Relaxed structures: AuIn

In AuIn, every Au atom was replaced by Cu or Ag. Each began in the structure of AuIn, and the atoms and the lattice relaxed within its symmetry.

AuIn (Imma), unstable to distortion according to a learned potential, relaxed in PBEsol (VASP):
{"group": "Imma", "cell": {"a": 2.887, "b": 5.028, "c": 11.215}, "sites": [["Au", "4e", 0, 0.25, 0.3639], ["In", "4e", 0, 0.25, 0.8964]]}

AuIn (Imma), unstable to distortion according to a learned potential, relaxed in vdW-DF-C09 (SIESTA):
{"group": "Imma", "cell": {"a": 2.949, "b": 5.102, "c": 10.897}, "sites": [["Au", "4e", 0, 0.25, 0.6338], ["In", "4e", 0, 0.25, 0.1092]]}

CuIn (Imma), unstable to distortion according to a learned potential, relaxed in PBEsol (VASP):
{"group": "Imma", "cell": {"a": 2.939, "b": 4.408, "c": 10.606}, "sites": [["Cu", "4e", 0, 0.25, 0.6538], ["In", "4e", 0, 0.25, 0.1063]]}

CuIn (Imma), unstable to distortion according to a learned potential, relaxed in vdW-DF-C09 (SIESTA):
{"group": "Imma", "cell": {"a": 2.96, "b": 4.486, "c": 10.462}, "sites": [["Cu", "4e", 0, 0.25, 0.3457], ["In", "4e", 0, 0.25, 0.894]]}

AgIn (Imma), unstable to distortion according to a learned potential, relaxed in PBEsol (VASP) (doubtful):
{"group": "Imma", "cell": {"a": 3.056, "b": 4.805, "c": 11.046}, "sites": [["Ag", "4e", 0, 0.25, 0.3592], ["In", "4e", 0, 0.25, 0.8927]]}

AgIn (Imma), unstable to distortion according to a learned potential, relaxed in vdW-DF-C09 (SIESTA):
{"group": "Imma", "cell": {"a": 3.084, "b": 4.878, "c": 10.921}, "sites": [["Ag", "4e", 0, 0.25, 0.36], ["In", "4e", 0, 0.25, 0.8911]]}

CuIn (Imma), held on the lattice of AuIn, relaxed in PBEsol (VASP):
{"group": "Imma", "cell": {"a": 2.888, "b": 5.026, "c": 11.216}, "sites": [["Cu", "4e", 0, 0.25, 0.6563], ["In", "4e", 0, 0.25, 0.0995]]}

CuIn (Imma), held on the lattice of AuIn, relaxed in vdW-DF-C09 (SIESTA):
{"group": "Imma", "cell": {"a": 2.943, "b": 5.107, "c": 10.909}, "sites": [["Cu", "4e", 0, 0.25, 0.655], ["In", "4e", 0, 0.25, 0.1014]]}
